Crystal record: Ti2W3Sn (Cmmm)

Ti2W3Sn was built from V5Sn (Cmmm) by replacing 60% of the V by W in an ordered pattern, then replacing V by Ti.

How was it computed?
The geometry is from r2SCAN (VASP, 500 eV cutoff) under symmetry constraints. Values from PBEsol (VASP) and the machine-learned potential PET-OMat-S follow a separate relaxation.

Computing times, on virtual CPUs of a shared Intel Xeon server
Method | k-points | One run
r2SCAN (VASP) | 9×9×11 | 4 min on 6 CPUs
PBEsol (VASP) | 9×9×11 | 3.8 min on 2 CPUs
PET-OMat-S | n/a | under 1 s on 1 CPU
One run is the wall time to compute the 6-atom cell from scratch, at fixed geometry with those k-points, plus any analysis of its bands, orbitals and charges, which differs between methods.

A machine-learned potential finds that this structure, once disturbed, distorts and gains at least 9 meV per atom. The density of states is a broadened average over interpolated bands, and can be 20% or more from the value at the Fermi level itself.

Where are the atoms?
Orthorhombic, Cmmm (No. 65), with a = 4.405 Å, b = 13.042 Å, c = 3.475 Å
W 2a (0, 0, 0), 4i (0, 0.3248, 0)
Ti 4j (0, 0.1608, 1/2)
Sn 2c (0, 1/2, 1/2)

What is known of its stability?
At 0 K, PET-OMat-S finds it unstable, with imaginary vibration at the zone centre (down to 60i cm⁻¹). In r2SCAN it is unstable against its elements.

What does the calculation predict?
Property | r2SCAN | PBEsol | PET-OMat-S
Formation energy (eV/atom) | 0.213 | 0.168 | 0.201
Volume per atom (Å³) | 16.64 | 16.27 | 16.82
Density of states at E_F (states/eV per atom) | 0.87 | 0.96 | n/a

It has no band gap in r2SCAN, and the states at the Fermi level are mainly W d and Ti d.